Relaxed structures: HfZrGe2O8

In HfZrGe2O8, one Ge atom in 4 (site 2 of 2) was replaced by Al, Si or Sb. All runs used one cell of 24 atoms, in which the atoms and the lattice relaxed.

Si substituting for Ge (site 2 of 2) in HfZrGe2O8 (I-4), 1 in 4, relaxed in PBE (Quantum ESPRESSO):
24
Lattice="-2.4354 -2.4349 -5.3232 2.4354 2.4349 -5.3232 4.8719 -4.8711 0" pbc="T T T"
Hf 2.436 -2.436 -10.645
Si 0 0 -10.643
O 3.657 -4.054 -9.821
O 1.215 -0.817 -9.821
Ge 0.011 -2.44 -7.986
Ge 4.861 -2.431 -7.986
O 4.035 -3.76 -7.107
O 0.837 -1.111 -7.107
O 1.591 -3.745 -6.194
O 3.281 -1.126 -6.194
O 3.253 -6.088 -6.143
O 1.619 1.217 -6.143
Ge 2.436 -2.436 -5.325
Hf 0 0 -5.325
O 3.75 -3.282 -4.46
O 1.122 -1.589 -4.46
O 3.763 -5.688 -3.517
O 1.103 -4.032 -3.544
O 3.769 -0.839 -3.544
O 1.109 0.817 -3.517
Zr 4.879 -2.461 -2.66
Zr -0.007 -2.41 -2.66
O 3.254 -3.535 -1.802
O 1.618 -1.336 -1.802

Sb substituting for Ge (site 2 of 2) in HfZrGe2O8 (I-4), 1 in 4, spin-polarized, relaxed in PBE (Quantum ESPRESSO):
24
Lattice="-2.4969 -2.4791 -5.3364 2.4969 2.4791 -5.3364 5.0386 -5.003 0" pbc="T T T"
Hf 2.519 -2.501 -10.67
Sb 0 0 -10.625
O 3.47 -4.059 -9.736
O 1.568 -0.944 -9.736
Zr 2.507 -4.919 -7.992
Zr 2.532 -0.084 -7.992
O 4.173 -3.802 -7.146
O 0.866 -1.201 -7.146
O 3.461 -5.993 -6.297
O 1.578 0.99 -6.297
O 1.647 -3.832 -6.19
O 3.391 -1.171 -6.19
Hf 0 0 -5.372
Ge 2.519 -2.501 -5.297
O 3.862 -3.398 -4.468
O 1.176 -1.605 -4.468
O 3.838 -5.924 -3.597
O 1.201 0.921 -3.597
O 1.276 -4.102 -3.529
O 3.763 -0.901 -3.529
Ge 2.574 -4.995 -2.68
Ge 2.465 -0.008 -2.68
O 3.453 -3.716 -1.755
O 1.585 -1.287 -1.755
